Computed properties of Ge3Sn4 (R3c)

Ge3Sn4 was derived from Au3Sn4 (C2/m) by replacing Au by Ge, then relaxing it anew from a structure of space group R3c.

We optimised the atoms and lattice with plane-wave r2SCAN in VASP, keeping the symmetry. For comparison we relaxed it with PBEsol (GPAW).

Computing times, on virtual CPUs of a shared AMD EPYC server
Method | k-points | One run
r2SCAN (VASP) | 6×6×6 | not given
r2SCAN (GPAW) | 6×6×6 | 9.9 min on 8 CPUs
PBEsol (GPAW) | 6×6×6 | 4.1 min on 8 CPUs
SCAN (VASP) | 6×6×6 | not given
TM (VASP) | 6×6×6 | not given
One run is the wall time to compute the 14-atom cell from scratch, at fixed geometry with those k-points, plus any analysis of its bands, orbitals and charges, which differs between methods.

An atom moved by 1.5 Å as the cell relaxed, so its bonds may not be those that it was built with. The relaxed crystal lies within 0.1 Å of the higher symmetry R-3c. In a test of crystals so near a higher symmetry, about one in twenty had stopped over 1 meV per atom short of its minimum. The density of states is a broadened average over interpolated bands, and can be 20% or more from the value at the Fermi level itself.

data_Ge3Sn4
_symmetry_space_group_name_H-M 'R3c'
_symmetry_Int_Tables_number 161
_cell_length_a 13.739
_cell_length_b 13.739
_cell_length_c 6.6
_cell_angle_alpha 90
_cell_angle_beta 90
_cell_angle_gamma 120
loop_
_atom_site_label
_atom_site_fract_x
_atom_site_fract_y
_atom_site_fract_z
Sn1 0 0 0.4797
Sn2 0.3333 0.2138 0.148
Ge1 0.1942 0.1942 0.4813

In r2SCAN it is unstable against its elements.

Method | Formation energy (eV/atom) | Volume per atom (Å³) | Density of states within 0.4 eV of E_F (states/eV per atom)
r2SCAN | 0.253 | 25.69 | 0.41
PBEsol | 0.129 | 24.86 | 0.44

It has no band gap in r2SCAN, and the states at the Fermi level are mainly Sn p and Ge p. The tight-binding model GFN1-xTB has no result, as it relaxes the crystal to another structure. The machine-learned potential MACE-MPA-0 has no result, as it relaxes the crystal to another structure.